Computed properties of BaLaCu2Bi2 (P-3m1)

This crystal was modelled from BaLaNi2As2 (P-3m1) by replacing As by Bi, then replacing Ni by Cu.

Method
r2SCAN: meta-GGA DFT (our DFT code), gave the structure
HSE06: hybrid DFT (our DFT code), relaxed for itself
PBEsol: plane-wave DFT (our DFT code), relaxed for itself
SevenNet-0: machine-learned potential, relaxed for itself

Computing times, on virtual CPUs of a shared AMD EPYC server
Method | k-points | One run
r2SCAN (our DFT code) | 10×10×4 | 68 s on 1 CPU
PBEsol (our DFT code) | 10×10×4 | 48 s on 1 CPU
revTPSS (VASP) | 10×10×4 | not given
HSE06 (our DFT code) | 8×8×3 | 57 s on 4 CPUs
SevenNet-0 | n/a | under 1 s on 1 CPU
One run is the wall time to compute the 6-atom cell from scratch, at fixed geometry with those k-points, plus any analysis of its bands, orbitals and charges, which differs between methods.

HSE06 tends to make a metal's bands too wide and its moments too large, so a GGA is often nearer to measurement. The density of states is a broadened average over interpolated bands, and can be 20% or more from the value at the Fermi level itself.

Properties
Property | Method and value
Formation energy (eV/atom) | r2SCAN gives −0.676, HSE06 gives −0.728, PBEsol gives −0.573, SevenNet-0 gives −0.634
Volume per atom (Å³) | r2SCAN gives 28.46, HSE06 gives 28.56, PBEsol gives 27.38, SevenNet-0 gives 28.81
Bulk modulus (GPa) | HSE06 gives 51, PBEsol gives 55, SevenNet-0 gives 45
Density of states at E_F (states/eV per atom) | r2SCAN gives 0.46, HSE06 gives 0.46, PBEsol gives 0.54
Shear modulus (GPa) | HSE06 gives 30, PBEsol gives 31, SevenNet-0 gives 15
Debye temperature from elasticity (K) | HSE06 gives 211, PBEsol gives 211, SevenNet-0 gives 152

It has no band gap in r2SCAN. It has none in HSE06 either. GAM in the program VASP has no result, as it relaxes the parent to another structure.

Stability
At 0 K, r2SCAN finds no imaginary vibration at the zone centre.

Structure
The crystal is trigonal (P-3m1). Its primitive cell in fractional coordinates:
a, b, c = 4.597, 4.597, 9.333 Å; α, β, γ = 90°, 90°, 120°
Cu 0.3333 0.6667 0.2994
Cu 0.6667 0.3333 0.7006
Bi 0.3333 0.6667 0.7397
Bi 0.6667 0.3333 0.2603
Ba 0 0 0
La 0 0 0.5